Relaxed structures: NbOI2

One point defect at a time was put into NbOI2: O vacancy; Nb vacancy; Cu interstitial. The perfect cell has 32 atoms. Its lattice was held, and the atoms relaxed.

NbOI2 (P1), relaxed in PBE+D3(BJ):
32
Lattice="5.4907 1.9456 -7.3031 2.0208 5.8369 7.3033 7.5116 -7.7825 0.0002" pbc="T T T"
I 9.257 -1.958 -5.415
I 5.471 1.949 -5.019
I 7.531 -3.889 -2.284
I 7.531 0.002 -2.284
I 7.531 3.894 -2.284
I 11.257 -3.904 -1.888
I 3.745 -0.013 -1.888
I 11.257 -0.013 -1.888
O 5.9 -5.818 -0.014
O 9.124 -5.818 0.015
Nb 5.943 -3.78 -0.01
Nb 9.08 -3.78 0.01
O 5.9 -1.927 -0.014
O 9.124 -1.927 0.015
Nb 1.568 0.111 0.01
Nb 5.943 0.111 -0.01
Nb 9.08 0.111 0.01
Nb 13.455 0.111 -0.009
O 5.9 1.964 -0.014
O 9.124 1.964 0.015
Nb 5.943 4.003 -0.01
Nb 9.08 4.002 0.01
O 5.9 5.856 -0.014
O 9.124 5.856 0.015
I 3.766 -0.013 1.888
I 11.278 -0.013 1.888
I 3.766 3.878 1.888
I 7.492 -3.888 2.285
I 7.492 0.003 2.285
I 7.492 3.894 2.285
I 9.552 -1.943 5.019
I 5.766 1.933 5.415

A neutral O vacancy in NbOI2 (P1), 32-atom cell, spin-polarized, relaxed in PBE+D3(BJ):
31
Lattice="5.4907 1.9456 -7.3031 2.0208 5.8369 7.3033 7.5116 -7.7825 0.0002" pbc="T T T"
I 9.257 -1.921 -5.433
I 5.466 1.986 -4.986
I 7.566 -3.823 -2.283
I 7.564 -0.011 -2.277
I 7.536 3.911 -2.306
I 11.221 -3.814 -1.859
I 3.735 0.028 -1.872
I 11.222 -0.014 -1.848
O 5.929 -5.805 -0.01
O 9.088 -5.817 0.014
Nb 9.065 -4.057 0.003
Nb 5.954 -3.868 -0.015
O 5.969 -1.913 -0.013
Nb 1.539 -0.039 0.022
Nb 5.946 0.036 -0.01
Nb 13.485 0.027 -0.003
Nb 9.067 0.23 0.008
O 5.921 1.971 -0.014
O 9.091 1.99 0.012
Nb 5.974 3.928 -0.014
Nb 9.055 3.996 0.008
O 5.93 5.862 -0.01
O 9.075 5.869 0.021
I 11.234 -0.015 1.845
I 3.725 3.972 1.842
I 3.762 0.033 1.883
I 7.53 -3.815 2.272
I 7.527 -0.008 2.277
I 7.492 3.902 2.304
I 9.555 -1.907 5.01
I 5.764 1.969 5.424

A neutral Nb vacancy in NbOI2 (P1), 32-atom cell, spin-polarized, relaxed in PBE+D3(BJ):
31
Lattice="5.4907 1.9456 -7.3031 2.0208 5.8369 7.3033 7.5116 -7.7825 0.0002" pbc="T T T"
I 9.377 -1.952 -5.368
I 5.445 1.959 -5.015
I 7.568 -3.886 -2.224
I 7.497 0.032 -2.248
I 7.509 3.906 -2.16
I 11.224 -3.883 -1.973
I 11.306 0.03 -1.982
I 3.737 -0.055 -1.93
O 9.225 -5.931 -0.009
O 5.868 -5.796 -0.011
Nb 6.081 -3.755 -0.023
O 5.897 -1.915 -0.016
O 9.122 -1.791 -0.019
Nb 9.277 -0.069 0.007
Nb 1.526 0.134 0.009
Nb 5.81 0.141 -0.019
Nb 13.433 0.14 -0.005
O 5.779 1.993 -0.012
O 9.071 2.028 -0.015
Nb 5.479 4.024 -0.02
O 5.741 5.844 -0.001
O 9.143 5.753 -0.006
Nb 9.287 3.904 0.052
I 3.756 -0.045 1.931
I 11.317 0.02 1.979
I 7.605 -3.893 2.145
I 3.832 3.864 2.071
I 7.48 0.04 2.226
I 7.531 3.902 2.212
I 9.503 -1.946 5.019
I 5.864 1.94 5.4
